Relaxed structures: BaZn5

In BaZn5, one Zn atom in 20 (site 2 of 3) was replaced by Ga, Cd or Au. All runs used one cell of 24 atoms, in which the atoms and the lattice relaxed.

BaZn5 (Cmcm), relaxed in r2SCAN+D4:
{"group": "Cmcm", "cell": {"a": 10.738, "b": 8.256, "c": 5.25}, "sites": [["Ba", "4c", 0, 0.1632, 0.25], ["Zn", "4c", 0, 0.4202, 0.75], ["Zn", "8e", 0.2026, 0.5, 0], ["Zn", "8g", 0.1938, 0.2281, 0.75]]}

Ga substituting for Zn (site 2 of 3) in BaZn5 (Cmcm), 1 in 20, relaxed in r2SCAN:
24
Lattice="0 -8.281 -0.0064 -5.3927 4.1365 -5.2865 5.3927 4.1365 -5.2865" pbc="T T T"
Ba 0.014 1.354 -9.261
Zn 0.004 4.807 -9.267
Zn -2.177 4.127 -7.964
Zn 2.176 4.145 -7.926
Zn -3.325 -2.267 -6.633
Zn 3.302 -2.256 -6.607
Ba -0.015 -1.383 -6.608
Zn -2.067 1.85 -6.641
Zn 2.093 1.888 -6.602
Zn 0.002 3.447 -6.64
Zn -3.21 -0.004 -5.29
Zn 3.21 -0.004 -5.29
Ga -2.186 4.136 -5.287
Zn 2.174 4.136 -5.287
Zn 2.093 -1.896 -3.978
Ba -0.015 1.375 -3.971
Zn 3.302 2.248 -3.973
Zn 0.002 -3.455 -3.939
Zn -2.067 -1.858 -3.938
Zn -3.325 2.259 -3.946
Zn 2.176 -4.153 -2.654
Zn -2.177 -4.135 -2.615
Zn 0.004 -4.815 -1.313
Ba 0.014 -1.362 -1.318

Ga substituting for Zn (site 2 of 3) in BaZn5 (Cmcm), 1 in 20, relaxed in PBEsol:
24
Lattice="0 -8.2308 -0.0048 -5.3215 4.1124 -5.2401 5.3215 4.1124 -5.2401" pbc="T T T"
Ba 0.013 1.344 -9.179
Zn 0.003 4.758 -9.186
Zn -2.165 4.105 -7.893
Zn 2.163 4.121 -7.855
Zn -3.295 -2.252 -6.576
Zn -2.025 1.838 -6.582
Zn 0.003 3.45 -6.58
Zn 3.273 -2.245 -6.547
Ba -0.014 -1.37 -6.549
Zn 2.051 1.874 -6.545
Zn -3.151 -0.003 -5.242
Zn 3.149 -0.003 -5.242
Ga -2.175 4.112 -5.24
Zn 2.161 4.112 -5.24
Zn 0.003 -3.456 -3.905
Zn 2.051 -1.88 -3.94
Zn -2.025 -1.844 -3.903
Ba -0.014 1.364 -3.936
Zn -3.295 2.246 -3.909
Zn 3.273 2.239 -3.938
Zn -2.165 -4.111 -2.592
Zn 2.163 -4.127 -2.63
Zn 0.003 -4.764 -1.299
Ba 0.013 -1.35 -1.306

Ga substituting for Zn (site 2 of 3) in BaZn5 (Cmcm), 1 in 20, relaxed in r2SCAN+D4:
24
Lattice="0 -8.2481 -0.0039 -5.3683 4.1217 -5.2665 5.3683 4.1217 -5.2665" pbc="T T T"
Ba 0.013 1.342 -9.224
Zn 0.004 4.788 -9.232
Zn -2.169 4.114 -7.932
Zn 2.167 4.129 -7.895
Zn -3.312 -2.255 -6.605
Zn 3.291 -2.247 -6.58
Ba -0.014 -1.363 -6.583
Zn -2.053 1.845 -6.612
Zn 2.079 1.881 -6.575
Zn 0.001 3.441 -6.61
Zn -3.194 -0.002 -5.268
Zn 3.193 -0.002 -5.268
Ga -2.181 4.122 -5.266
Zn 2.167 4.122 -5.266
Zn 2.079 -1.886 -3.961
Ba -0.014 1.359 -3.954
Zn 3.291 2.242 -3.957
Zn 0.001 -3.446 -3.926
Zn -2.053 -1.85 -3.925
Zn -3.312 2.25 -3.931
Zn -2.169 -4.119 -2.604
Zn 2.167 -4.134 -2.642
Zn 0.004 -4.792 -1.305
Ba 0.013 -1.347 -1.313

Cd substituting for Zn (site 2 of 3) in BaZn5 (Cmcm), 1 in 20, relaxed in r2SCAN:
24
Lattice="0 -8.3373 -0.0173 -5.4025 4.1579 -5.3398 5.4025 4.1579 -5.3398" pbc="T T T"
Ba 0.025 1.364 -9.391
Zn -0.001 4.807 -9.341
Zn -2.193 4.142 -8.08
Zn 2.202 4.155 -7.99
Zn -3.362 -2.245 -6.797
Zn -2.041 1.818 -6.764
Zn 0.025 3.434 -6.775
Zn 3.294 -2.283 -6.676
Ba -0.028 -1.408 -6.672
Zn 2.109 1.896 -6.666
Zn -3.215 -0.011 -5.348
Zn 3.222 -0.011 -5.348
Cd -2.219 4.158 -5.34
Zn 2.153 4.158 -5.34
Zn 2.109 -1.917 -4.031
Ba -0.028 1.386 -4.025
Zn 3.294 2.261 -4.021
Zn 0.025 -3.455 -3.922
Zn -2.041 -1.84 -3.932
Zn -3.362 2.224 -3.9
Zn 2.202 -4.177 -2.706
Zn -2.193 -4.164 -2.616
Zn -0.001 -4.829 -1.356
Ba 0.025 -1.385 -1.306

Cd substituting for Zn (site 2 of 3) in BaZn5 (Cmcm), 1 in 20, relaxed in PBEsol:
24
Lattice="0 -8.2988 -0.0144 -5.326 4.1404 -5.2886 5.326 4.1404 -5.2886" pbc="T T T"
Ba 0.024 1.361 -9.299
Zn -0.002 4.765 -9.256
Zn -2.184 4.128 -7.999
Zn 2.191 4.141 -7.916
Zn -3.327 -2.236 -6.724
Zn -1.998 1.813 -6.693
Zn 0.024 3.445 -6.71
Zn 3.264 -2.273 -6.607
Ba -0.028 -1.406 -6.605
Zn 2.065 1.888 -6.603
Zn -3.149 -0.009 -5.296
Zn 3.152 -0.009 -5.296
Cd -2.202 4.14 -5.289
Zn 2.139 4.14 -5.289
Zn 2.065 -1.906 -3.989
Ba -0.028 1.388 -3.987
Zn 3.264 2.255 -3.985
Zn 0.024 -3.463 -3.881
Zn -1.998 -1.831 -3.898
Zn -3.327 2.218 -3.867
Zn 2.191 -4.159 -2.676
Zn -2.184 -4.146 -2.592
Zn -0.002 -4.783 -1.336
Ba 0.024 -1.379 -1.293

Cd substituting for Zn (site 2 of 3) in BaZn5 (Cmcm), 1 in 20, relaxed in r2SCAN+D4:
24
Lattice="0 -8.3075 -0.0156 -5.3771 4.1441 -5.3191 5.3771 4.1441 -5.3191" pbc="T T T"
Ba 0.023 1.352 -9.354
Zn -0.001 4.786 -9.306
Zn -2.186 4.13 -8.048
Zn 2.195 4.142 -7.96
Zn -3.349 -2.236 -6.767
Zn -2.029 1.813 -6.736
Zn 0.025 3.428 -6.749
Zn 3.284 -2.275 -6.649
Ba -0.027 -1.395 -6.644
Zn 2.094 1.889 -6.641
Zn -3.197 -0.01 -5.327
Zn 3.203 -0.01 -5.327
Cd -2.209 4.144 -5.319
Zn 2.144 4.144 -5.319
Zn 2.094 -1.908 -4.013
Ba -0.027 1.375 -4.01
Zn 3.284 2.255 -4.005
Zn 0.025 -3.447 -3.905
Zn -2.029 -1.833 -3.918
Zn -3.349 2.217 -3.887
Zn 2.195 -4.161 -2.694
Zn -2.186 -4.15 -2.606
Zn -0.001 -4.806 -1.348
Ba 0.023 -1.371 -1.3

Au substituting for Zn (site 2 of 3) in BaZn5 (Cmcm), 1 in 20, relaxed in r2SCAN:
24
Lattice="0 -8.3341 0.0004 -5.3833 4.1673 -5.3086 5.3833 4.1673 -5.3086" pbc="T T T"
Ba 0.029 1.367 -9.307
Zn 0.001 4.823 -9.299
Zn -2.182 4.165 -7.996
Zn 2.193 4.166 -7.952
Zn -3.321 -2.243 -6.686
Zn -2.067 1.878 -6.672
Zn 0.011 3.479 -6.679
Zn 3.284 -2.264 -6.622
Ba -0.023 -1.393 -6.626
Zn 2.101 1.912 -6.617
Zn -3.198 0 -5.308
Zn 3.197 0 -5.308
Au -2.231 4.167 -5.309
Zn 2.176 4.167 -5.309
Zn 2.101 -1.911 -3.999
Ba -0.023 1.394 -3.991
Zn 3.284 2.265 -3.995
Zn 0.011 -3.479 -3.938
Zn -2.067 -1.878 -3.945
Zn -3.321 2.243 -3.931
Zn 2.193 -4.165 -2.665
Zn -2.182 -4.164 -2.621
Zn 0.001 -4.823 -1.318
Ba 0.029 -1.367 -1.31

Au substituting for Zn (site 2 of 3) in BaZn5 (Cmcm), 1 in 20, relaxed in PBEsol:
24
Lattice="0 -8.3022 0.0037 -5.3065 4.1534 -5.2593 5.3065 4.1534 -5.2593" pbc="T T T"
Ba 0.029 1.365 -9.221
Zn 0 4.784 -9.213
Zn -2.173 4.153 -7.921
Zn 2.183 4.154 -7.88
Zn 3.254 -2.256 -6.557
Zn -3.29 -2.232 -6.62
Ba -0.025 -1.393 -6.561
Zn -2.021 1.872 -6.608
Zn 2.055 1.906 -6.557
Zn 0.013 3.492 -6.617
Zn -3.13 0.002 -5.257
Zn 3.126 0.002 -5.257
Au -2.211 4.153 -5.259
Zn 2.166 4.153 -5.259
Zn 2.055 -1.902 -3.957
Ba -0.025 1.398 -3.954
Zn 3.254 2.26 -3.958
Zn 0.013 -3.487 -3.898
Zn -2.021 -1.867 -3.907
Zn -3.29 2.237 -3.895
Zn -2.173 -4.148 -2.594
Zn 2.183 -4.15 -2.635
Zn 0 -4.78 -1.301
Ba 0.029 -1.361 -1.294

Au substituting for Zn (site 2 of 3) in BaZn5 (Cmcm), 1 in 20, relaxed in r2SCAN+D4:
24
Lattice="0 -8.3061 0.0013 -5.3566 4.1539 -5.2885 5.3566 4.1539 -5.2885" pbc="T T T"
Ba 0.028 1.355 -9.273
Zn 0.001 4.802 -9.265
Zn -2.174 4.152 -7.967
Zn 2.187 4.153 -7.922
Zn -3.309 -2.234 -6.661
Zn 0.011 3.473 -6.655
Zn 3.273 -2.257 -6.596
Ba -0.023 -1.381 -6.599
Zn -2.052 1.871 -6.647
Zn 2.086 1.905 -6.593
Zn -3.177 0.001 -5.288
Zn 3.175 0.001 -5.288
Au -2.223 4.154 -5.289
Zn 2.169 4.154 -5.289
Zn 2.086 -1.904 -3.983
Ba -0.023 1.383 -3.976
Zn 3.273 2.259 -3.98
Zn 0.011 -3.472 -3.921
Zn -2.052 -1.869 -3.928
Zn -3.309 2.236 -3.914
Zn 2.187 -4.152 -2.654
Zn -2.174 -4.15 -2.609
Zn 0.001 -4.801 -1.311
Ba 0.028 -1.353 -1.303
